Crystal record: Mg2Zn3Se3Te2 (Cm)

The starting structure is that of ZnSe (F-43m), with 2/5 of the Se replaced by Te and 2/5 of the Zn replaced by Mg in one ordered arrangement.

Method
We optimised the atoms and lattice with plane-wave HSE06 in VASP, keeping the symmetry. For comparison we relaxed it with r2SCAN (VASP) and the machine-learned potential PET-OMAD-S+D3(BJ).

Computing times, on virtual CPUs of a shared Intel Xeon server
Method | k-points | One run
HSE06 (VASP) | 3×3×3 | not given
r2SCAN (VASP) | 6×6×6 | not given
rSCAN (GPAW) | 6×6×6 | 23 min on 8 CPUs
TASK (GPAW) | 6×6×6 | 12 min on 8 CPUs
B3LYP (VASP) | 4×4×4 | not given
PET-OMAD-S+D3(BJ) | n/a | under 1 s on 1 CPU
One run is the wall time to compute the 10-atom cell from scratch, at fixed geometry with those k-points, plus any analysis of its bands, orbitals and charges, which differs between methods. Semilocal runs correct the energies, forces and stresses of HSE06 (VASP) for a coarse k-mesh, and a single run's time leaves them out.

Spin-orbit coupling is left out of the properties listed below, though the crystal holds Te. The HSE06 k-mesh is coarse, which can put its gap about 0.1 eV off.

Structure
The crystal is monoclinic (Cm). Its primitive cell in POSCAR format:
Mg2Zn3Se3Te2
1.0
0 -4.2237 0
-7.0233 2.1118 0.02
-1.8897 2.1118 -9.0206
Mg Zn Se Te
2 3 3 2
Direct
0.8042 0.4211 0.1874
0.1922 0.593 0.7913
0.9873 0.9882 0.9863
0.6153 0.8162 0.4144
0.4004 0.1846 0.6162
0.2058 0.86 0.5516
0.9935 0.235 0.7521
0.7947 0.654 0.9354
0.5932 0.0412 0.1453
0.4133 0.4566 0.37

Stability
At 0 K, PET-OMAD-S+D3(BJ) finds no imaginary vibration in a supercell of 80 atoms.

Properties
Property | HSE06 | r2SCAN | PET-OMAD-S+D3(BJ)
Band gap (eV) | 2.35 | 1.98 | n/a
Formation energy (eV/atom) | −0.941 | −0.935 | −0.671
Volume per atom (Å³) | 26.77 | 26.51 | 25.26
Bulk modulus (GPa) | n/a | n/a | 54
Harmonic-mean electron mass (m_e) | n/a | 0.160 | n/a

In HSE06 the gap is direct; the valence edge is mainly Te p; the conduction edge is mainly Zn s and Se s. LDA in the program GPAW disagrees on the band gap, giving 1.16 eV. Local-orbital PBEsol in the program GPAW disagrees on the band gap, giving 1.25 eV.